LiLaW2S8 (I-4)

LiLaW2S8 was built from LiLaW2O8 (I-4) by replacing O by S.

Method
The geometry is from PBEsol (Quantum ESPRESSO, 50 Ry cutoff) under symmetry constraints. Single-point runs followed with the hybrid HSE06@PBE (GPAW). Values from the machine-learned potential PET-MAD-S 1.6 follow a separate relaxation.

Computing times, on virtual CPUs of a shared server
Method | k-points | One run
PBEsol (Quantum ESPRESSO) | 6×6×6 | 6.3 min on 8 CPUs
HSE06@PBE (GPAW) | 3×3×3 | not given
PET-MAD-S 1.6 | n/a | under 1 s on 1 CPU
One run is the wall time to compute the 12-atom cell from scratch, at fixed geometry with those k-points, plus any analysis of its bands, orbitals and charges, which differs between methods.

A machine-learned potential finds that this structure, once disturbed, distorts and gains at least 24 meV per atom. Spin-orbit coupling is left out of the properties listed below, though the crystal holds W. The formation energy's elemental references include the S8 molecule.

Properties
Property | Method and value
Band gap (eV) | PBEsol gives 0.86, HSE06@PBE gives 1.81
Formation energy (eV/atom) | PBEsol gives −0.790
Volume per atom (Å³) | PBEsol gives 23.06, PET-MAD-S 1.6 gives 23.82

In PBEsol the gap is nearly direct; the valence edge is mainly S p; the conduction edge is mainly W d.

Stability
At 0 K, PET-MAD-S 1.6 finds it unstable, with imaginary vibration at the zone centre (down to 98i cm⁻¹).

Structure
The crystal is tetragonal (I-4). Its primitive cell in extended XYZ format, in Å:
12
Lattice="-3.0682 3.0682 7.3498 3.0682 -3.0682 7.3498 3.0682 3.0682 -7.3498" pbc="T T T"
Li 3.068 0 3.675
S -1.638 3.934 4.858
S 1.638 2.202 4.858
S 0.827 1.621 8.584
S 2.241 1.447 1.234
S 1.621 -0.827 6.116
S 1.447 3.895 -1.234
S -0.866 1.43 2.491
S 0.866 4.707 2.491
La 0 0 0
W 0 3.068 3.675
W 0 0 7.35